Relaxed structures: RuCo2NiSi4

In RuCo2NiSi4, every Ni atom was replaced by Ti or Pt. Each began in the structure of RuCo2NiSi4, and the atoms and the lattice relaxed within its symmetry.

RuCo2TiSi4 (R-3m), held on the lattice of RuCo2NiSi4, relaxed in PBE (VASP):
{"group": "R-3m", "cell": {"a": 4.005, "c": 19.747}, "sites": [["Co", "6c", 0, 0, 0.2444], ["Ru", "3b", 0, 0, 0.5], ["Si", "6c", 0, 0, 0.1253], ["Si", "6c", 0, 0, 0.3795], ["Ti", "3a", 0, 0, 0]]}
